AlAgTe2 (P-421m)

AlAgTe2 was derived from YAgTe2 (P-421m) by replacing Y by Al.

How was it computed?
VASP relaxed the cell in r2SCAN, with PBE PAW potentials (Al, Ag, Te), a 450 eV cutoff, Gaussian smearing of 0.1 eV. A copy was also relaxed with PBE (VASP) and the machine-learned potential PET-OMat-S.

Computing times, on virtual CPUs of a shared server
Method | k-points | One run
r2SCAN (VASP) | 6×6×9 | not given
r2SCAN (GPAW) | 6×6×9 | 2.8 min on 6 CPUs
PBE (VASP) | 6×6×9 | not given
LAK (VASP) | 6×6×9 | not given
PET-OMat-S | n/a | under 1 s on 1 CPU
One run is the wall time to compute the 8-atom cell from scratch, at fixed geometry with those k-points, plus any analysis of its bands, orbitals and charges, which differs between methods.

A machine-learned potential finds that this structure, once disturbed, distorts and gains at least 52 meV per atom. The density of states is a broadened average over interpolated bands, and can be 20% or more from the value at the Fermi level itself.

What does the calculation predict?
Formation energy (eV/atom): r2SCAN gives −0.219, PBE gives −0.167, PET-OMat-S gives −0.189
Volume per atom (Å³): r2SCAN gives 26.05, PBE gives 26.31, PET-OMat-S gives 26.23
Density of states at E_F (states/eV per atom): r2SCAN gives 0.06, PBE gives 0.11
Highest phonon at Γ (cm⁻¹): PET-OMat-S gives 279

It has no band gap in r2SCAN.

What has been measured?
A sample of this composition has been made, with a cell that fits I-42d (quoted by Yuan et al., 2023).

What is known of its stability?
At 0 K, local-orbital LDA in the program CP2K finds it unstable, with imaginary vibration at the zone centre (down to 98i cm⁻¹).

Where are the atoms?
The crystal is tetragonal (P-421m). Its primitive cell in extended XYZ format, in Å:
8
Lattice="7.1611 0 0 0 7.1611 0 0 0 4.0636" pbc="T T T"
Al 3.581 0 3.123
Al 0 3.581 0.941
Ag 0 0 0
Ag 3.581 3.581 0
Te 4.908 5.834 1.088
Te 5.834 2.253 2.975
Te 1.327 4.908 2.975
Te 2.253 1.327 1.088